Relaxed structures: BaMoO3

In BaMoO3, a fraction x of the Ba atoms was replaced by Pb. Every composition used one cell of 10 atoms with 2 of these sites, and the atoms and the lattice relaxed.

BaMoO3 (Pm-3m), relaxed in MS0 (VASP):
{"group": "Pm-3m", "cell": {"a": 4.045}, "sites": [["Ba", "1a", 0, 0, 0], ["Mo", "1b", 0.5, 0.5, 0.5], ["O", "3c", 0, 0.5, 0.5]]}

BaPbMo2O6 (Fm-3m), unstable to distortion according to a learned potential, relaxed in PBEsol (our DFT code):
{"group": "Fm-3m", "cell": {"a": 7.983}, "sites": [["Ba", "4b", 0, 0, 0.5], ["Mo", "8c", 0.25, 0.25, 0.25], ["O", "24d", 0, 0.25, 0.25], ["Pb", "4a", 0, 0, 0]]}

BaPbMo2O6 (Fm-3m), unstable to distortion according to a learned potential, relaxed in LDA (VASP):
{"group": "Fm-3m", "cell": {"a": 7.918}, "sites": [["Ba", "4b", 0, 0, 0.5], ["Mo", "8c", 0.25, 0.25, 0.25], ["O", "24d", 0, 0.25, 0.25], ["Pb", "4a", 0, 0, 0]]}

BaPbMo2O6 (Fm-3m), unstable to distortion according to a learned potential, relaxed in r2SCAN+rVV10 (our DFT code):
{"group": "Fm-3m", "cell": {"a": 8.011}, "sites": [["Ba", "4b", 0, 0, 0.5], ["Mo", "8c", 0.25, 0.25, 0.25], ["O", "24d", 0, 0.25, 0.25], ["Pb", "4a", 0, 0, 0]]}

BaPbMo2O6 (Fm-3m), unstable to distortion according to a learned potential, relaxed in MS0 (VASP):
{"group": "Fm-3m", "cell": {"a": 8.045}, "sites": [["Ba", "4b", 0, 0, 0.5], ["Mo", "8c", 0.25, 0.25, 0.25], ["O", "24d", 0, 0.25, 0.25], ["Pb", "4a", 0, 0, 0]]}

BaPbMo2O6 (Fm-3m), unstable to distortion according to a learned potential, relaxed in HSE06 (our DFT code):
{"group": "Fm-3m", "cell": {"a": 7.99}, "sites": [["Ba", "4b", 0, 0, 0.5], ["Mo", "8c", 0.25, 0.25, 0.25], ["O", "24d", 0, 0.25, 0.25], ["Pb", "4a", 0, 0, 0]]}

PbMoO3 (Pm-3m), relaxed in r2SCAN (our DFT code):
{"group": "Pm-3m", "cell": {"a": 3.995}, "sites": [["Mo", "1b", 0.5, 0.5, 0.5], ["O", "3c", 0, 0.5, 0.5], ["Pb", "1a", 0, 0, 0]]}

PbMoO3 (Pm-3m), relaxed in HSE06 (our DFT code):
{"group": "Pm-3m", "cell": {"a": 3.975}, "sites": [["Mo", "1b", 0.5, 0.5, 0.5], ["O", "3c", 0, 0.5, 0.5], ["Pb", "1a", 0, 0, 0]]}
